Relaxed structures: Cd3SSeTe

One point defect at a time was put into Cd3SSeTe: S vacancy (site 2 of 2); Se-on-S antisite (site 2 of 2); Te-on-Se antisite (site 2 of 2). The perfect cell has 36 atoms. Its lattice was held, and the atoms relaxed.

Cd3SSeTe (P3m1), relaxed in PBE (VASP):
{"group": "P3m1", "cell": {"a": 4.421, "c": 21.683}, "sites": [["Cd", "1a", 0, 0, 0.1813], ["Cd", "1a", 0, 0, 0.509], ["Cd", "1a", 0, 0, 0.8107], ["Cd", "1b", "1/3", "2/3", 0.3448], ["Cd", "1b", "1/3", "2/3", 0.6599], ["Cd", "1b", "1/3", "2/3", 0.9967], ["S", "1a", 0, 0, 0.6279], ["S", "1b", "1/3", "2/3", 0.7789], ["Se", "1a", 0, 0, 0.3046], ["Se", "1b", "1/3", "2/3", 0.4688], ["Te", "1a", 0, 0, 0.9436], ["Te", "1b", "1/3", "2/3", 0.1279]]}

A neutral S vacancy (site 2 of 2) in Cd3SSeTe (P3m1), 36-atom cell, relaxed in PBE (VASP):
35
Lattice="-6.631 3.8284 0 -6.631 -3.8284 0 0 0 21.6828" pbc="T T T"
Te -8.795 -2.562 2.734
Te -4.427 -2.556 2.734
Te -6.616 1.321 2.734
Cd -8.824 0.001 3.87
Cd -4.411 0.014 3.87
Cd -6.617 -3.821 3.98
Se -8.887 -0.03 6.555
Se -4.47 -0.025 6.555
Se -0.057 -0.033 6.64
Cd -4.455 -2.572 7.461
Cd -6.683 1.218 7.495
Cd -2.286 1.26 7.495
Se -4.536 -2.619 10.143
Se -6.741 1.174 10.186
Se -2.354 1.232 10.186
Cd -0.128 -0.074 10.994
Cd -4.529 -0.107 11.111
Cd -8.988 -0.04 11.111
S -0.2 -0.115 13.548
S -4.554 -0.154 13.695
S -9.041 -0.039 13.695
Cd -6.758 1.176 14.233
Cd -2.36 1.216 14.233
Cd -4.673 -2.698 14.718
S -8.719 -2.548 16.834
S -6.566 1.38 16.834
Cd -6.03 -3.481 17.096
Cd -8.169 -0.296 17.8
Cd -4.341 0.73 17.8
Te -6.556 -3.785 20.141
Te -4.316 0.034 20.518
Te -8.759 0.074 20.518
Cd -4.504 -2.601 21.576
Cd -8.643 -2.538 21.571
Cd -6.519 1.441 21.571

A neutral Se-on-S antisite (site 2 of 2) in Cd3SSeTe (P3m1), 36-atom cell, relaxed in PBE (VASP):
{"group": "P31m", "cell": {"a": 7.657, "c": 21.683}, "sites": [["Cd", "1a", 0, 0, 0.0048], ["Cd", "1a", 0, 0, 0.3432], ["Cd", "1a", 0, 0, 0.6549], ["Cd", "2b", "1/3", "2/3", 0.001], ["Cd", "2b", "1/3", "2/3", 0.341], ["Cd", "2b", "1/3", "2/3", 0.6561], ["Cd", "3c", 0, 0.3309, 0.8185], ["Cd", "3c", 0, 0.3345, 0.4921], ["Cd", "3c", 0, 0.3446, 0.1873], ["S", "2b", "1/3", "2/3", 0.2218], ["S", "3c", 0, 0.3348, 0.3735], ["Se", "1a", 0, 0, 0.22], ["Se", "1a", 0, 0, 0.5311], ["Se", "2b", "1/3", "2/3", 0.5322], ["Se", "3c", 0, 0.3325, 0.6954], ["Te", "1a", 0, 0, 0.8732], ["Te", "2b", "1/3", "2/3", 0.8705], ["Te", "3c", 0, 0.3364, 0.055]]}

A neutral Te-on-Se antisite (site 2 of 2) in Cd3SSeTe (P3m1), 36-atom cell, relaxed in PBE (VASP):
{"group": "P31m", "cell": {"a": 7.657, "c": 21.683}, "sites": [["Cd", "1a", 0, 0, 0.0021], ["Cd", "1a", 0, 0, 0.3401], ["Cd", "1a", 0, 0, 0.6621], ["Cd", "2b", "1/3", "2/3", 0.0048], ["Cd", "2b", "1/3", "2/3", 0.3373], ["Cd", "2b", "1/3", "2/3", 0.6561], ["Cd", "3c", 0, 0.332, 0.1884], ["Cd", "3c", 0, 0.3361, 0.8207], ["Cd", "3c", 0, 0.3479, 0.4882], ["S", "1a", 0, 0, 0.2212], ["S", "2b", "1/3", "2/3", 0.219], ["S", "3c", 0, 0.3359, 0.3698], ["Se", "2b", "1/3", "2/3", 0.5319], ["Se", "3c", 0, 0.3365, 0.6976], ["Te", "1a", 0, 0, 0.5316], ["Te", "1a", 0, 0, 0.8715], ["Te", "2b", "1/3", "2/3", 0.874], ["Te", "3c", 0, 0.3315, 0.0563]]}
